HfWNb2P4 (P3m1)

This crystal was modelled from TaNbP2 (P-6m2; itself made from NbN by substitution) by replacing Ta by Hf, then rearranging the Nb and Hf atoms into a pattern of space group P63mc, then making a 1 + 1 superlattice of Hf and W (0001) planes.

How was it computed?
PBEsol: plane-wave DFT (GPAW), gave the structure
PET-MAD-S 1.6: machine-learned potential, relaxed for itself
LAK: meta-GGA DFT (VASP), relaxed for itself

Computing times, on virtual CPUs of a shared server
Method | k-points | One run
PBEsol (GPAW) | 12×12×3 | 2.7 min on 2 CPUs
LAK (VASP) | 12×12×3 | not given
PET-MAD-S 1.6 | n/a | 1.3 s on 1 CPU
One run is the wall time to compute the 8-atom cell from scratch, at fixed geometry with those k-points, plus any analysis of its bands, orbitals and charges, which differs between methods.

A machine-learned potential finds that this structure, once disturbed, distorts and gains at least 91 meV per atom. The density of states is a broadened average over interpolated bands, and can be 20% or more from the value at the Fermi level itself. The formation energy's elemental references include orthorhombic P.

Where are the atoms?
data_HfWNb2P4
_symmetry_space_group_name_H-M 'P3m1'
_symmetry_Int_Tables_number 156
_cell_length_a 3.628
_cell_length_b 3.628
_cell_length_c 11.364
_cell_angle_alpha 90
_cell_angle_beta 90
_cell_angle_gamma 120
loop_
_atom_site_label
_atom_site_fract_x
_atom_site_fract_y
_atom_site_fract_z
P1 0 0 0.7336
P2 0 0 0.2569
P3 0.3333 0.6667 0.002
P4 0.6667 0.3333 0.4815
Nb1 0.3333 0.6667 0.6182
W1 0.3333 0.6667 0.3502
Hf1 0.6667 0.3333 0.858
Nb2 0.6667 0.3333 0.1433

What does the calculation predict?
Property | PBEsol | PET-MAD-S 1.6 | LAK
Formation energy (eV/atom) | −0.751 | −0.787 | n/a
Volume per atom (Å³) | 16.19 | 16.44 | 16.95
Bulk modulus (GPa) | n/a | 173 | n/a
Density of states within 0.4 eV of E_F (states/eV per atom) | 0.65 | n/a | 0.59

It has no band gap in PBEsol, and the states at the Fermi level are mainly W d and Nb d.

What is known of its stability?
At 0 K, PET-MAD-S 1.6 finds it unstable, with imaginary vibration in a supercell of 32 atoms (down to 152i cm⁻¹).